Relaxed structures: LiAsO3

In LiAsO3, one O atom in 24 was replaced by N or F. All runs used one cell of 40 atoms, in which the atoms and the lattice relaxed.

LiAsO3 (R-3), relaxed in PBEsol (VASP):
{"group": "R-3", "cell": {"a": 4.846, "c": 14.222}, "sites": [["As", "6c", 0, 0, 0.3387], ["Li", "6c", 0, 0, 0.1336], ["O", "18f", 0.0087, 0.6322, 0.9266]]}

N substituting for O in LiAsO3 (R-3), 1 in 24, spin-polarized, relaxed in PBEsol (VASP):
40
Lattice="-4.8079 2.7835 -4.7033 4.8913 2.7881 -4.7855 0.0377 -5.6305 -4.779" pbc="T T T"
Li 0.132 -0.076 -12.382
O 0.943 -1.245 -10.583
O 0.678 1.333 -10.559
O -1.424 -0.197 -10.544
As -2.353 -1.455 -9.571
As 2.502 -1.434 -9.628
As 0.072 2.765 -9.574
As 0.072 -0.039 -9.44
O 1.898 -2.799 -8.496
O -0.838 -1.305 -8.462
O 3.992 -1.292 -8.501
O 1.64 -0.216 -8.496
O -0.543 1.394 -8.462
O 1.57 2.908 -8.464
O -2.957 -2.818 -8.441
O -3.202 -0.227 -8.432
O -0.789 3.981 -8.443
Li 0.108 -2.886 -7.652
Li -2.332 1.359 -7.571
Li 2.503 1.364 -7.624
Li 2.554 -1.421 -6.785
Li -2.412 -1.416 -6.638
Li 0.032 2.801 -6.638
O 0.892 -4.089 -5.798
O -1.459 -2.957 -5.807
N 0.73 -1.45 -5.808
O -1.529 0.167 -5.787
O 3.324 0.18 -5.835
O -3.887 1.234 -5.757
O 0.953 1.291 -5.774
O -1.766 2.741 -5.761
O 3.086 2.765 -5.814
As 0.032 -0.009 -4.817
As 0.031 -2.817 -4.678
As 2.459 1.396 -4.703
As -2.396 1.379 -4.647
O -0.593 -1.383 -3.673
O 1.548 0.124 -3.725
O -0.836 1.192 -3.685
Li -0.017 -0.02 -1.898

F substituting for O in LiAsO3 (R-3), 1 in 24, spin-polarized, relaxed in PBEsol (VASP):
40
Lattice="-4.8745 2.7952 -4.7212 4.8743 2.8041 -4.7155 -0.0079 -5.712 -4.7844" pbc="T T T"
Li 0.01 -0.161 -12.325
O 0.87 -1.272 -10.537
O -1.501 -0.238 -10.516
O 0.601 1.327 -10.508
As 2.41 -1.501 -9.562
As -2.426 -1.511 -9.543
As -0.022 2.768 -9.528
As -0.011 -0.056 -9.398
O 1.801 -2.86 -8.457
O -3.051 -2.884 -8.428
O 3.898 -1.386 -8.388
O -0.936 -1.333 -8.426
O -3.31 -0.266 -8.45
O 1.555 -0.257 -8.443
O -0.636 1.378 -8.428
O 1.474 2.922 -8.415
O -0.876 3.988 -8.393
Li -0.007 -2.924 -7.612
Li 2.416 1.345 -7.581
Li -2.452 1.353 -7.576
Li 2.55 -1.473 -6.69
Li -2.443 -1.438 -6.586
Li -0.007 2.856 -6.619
F 0.735 -1.791 -6.034
O -1.474 -3.052 -5.791
O -1.688 0.238 -5.843
O 3.299 0.17 -5.771
O -4.003 1.269 -5.759
O 1.004 1.378 -5.806
O 0.851 -4.198 -5.736
O -1.819 2.786 -5.739
O 3.103 2.803 -5.73
As -0.023 0.08 -4.84
As -2.491 1.397 -4.669
As -0.023 -2.986 -4.628
As 2.445 1.414 -4.646
O -0.587 -1.523 -3.776
O 1.522 0.181 -3.67
O -0.922 1.188 -3.686
Li 0.005 0.014 -1.888
